Crystal record: Ru5CoNi (R3m)

This crystal was built from Fe5CoNi (R3m; itself made from Fe by substitution) by replacing Fe by Ru.

How was it computed?
The geometry is from PBEsol (our DFT code, 420 eV cutoff) under symmetry constraints. Values from the machine-learned potential PET-OMat-S follow a separate relaxation.

Computing times, on virtual CPUs of a shared AMD EPYC server
Method | k-points | One run
PBEsol (our DFT code) | 18×18×18 | 2.4 min on 8 CPUs
TM (VASP) | 18×18×18 | not given
PET-OMat-S | n/a | under 1 s on 1 CPU
PBEsol+DMFT (w2dynamics) | 14×14×14 | not given
One run is the wall time to compute the 7-atom cell from scratch, at fixed geometry with those k-points, plus any analysis of its bands, orbitals and charges, which differs between methods. DMFT's k-points and times are for primitive cells, which can have fewer atoms, and one run covers its bands and all the iterations of its loop.

The density of states is a broadened average over interpolated bands, and can be 20% or more from the value at the Fermi level itself. Bulk Ru5CoNi was computed with parallel spins. At its relaxed geometry under PBEsol, the lower of two antiparallel starts ends within 15 meV per magnetic atom, so the true order is left open.

Where are the atoms?
The crystal is trigonal (R3m). Its primitive cell in extended XYZ format, in Å:
7
Lattice="0 1.3177 -2.2822 0 -2.6353 0 -14.7706 0 1.5215" pbc="T T T"
Ru -12.799 0 0
Ru -10.632 -1.318 0.761
Ru -8.44 -1.318 -0.761
Ru -6.242 0 0
Ru -4.1 0 -1.521
Co -0.085 0 0
Ni -2.013 -1.318 -0.761

What is known of its stability?
At 0 K, PET-OMat-S finds no imaginary vibration at the zone centre. In PBEsol it is unstable against its elements.

What does the calculation predict?
Property | PBEsol | PET-OMat-S
Formation energy (eV/atom) | 0.155 | 0.152
Spin moment per atom (μB) | 0.30 | n/a
Volume per atom (Å³) | 12.69 | 13.14
Bulk modulus (GPa) | n/a | 252
Density of states at E_F (states/eV per atom) | 1.22 | n/a

It has no band gap in PBEsol. r2SCAN in our DFT code has no result, as its electronic state failed the program's own checks. Dynamical mean-field theory (PBEsol+DMFT in w2dynamics; U = 7.3 eV and J = 0.88 eV on Co d; U = 8.5 eV and J = 0.93 eV on Ni d; U = 4.7 eV and J = 0.62 eV on Ru d) describes the paramagnet at 600 K. Such results depend on U and J. The paramagnet is a Fermi liquid. It has a mass enhancement of 1.6 and unscreened d moments of up to 0.8 μB.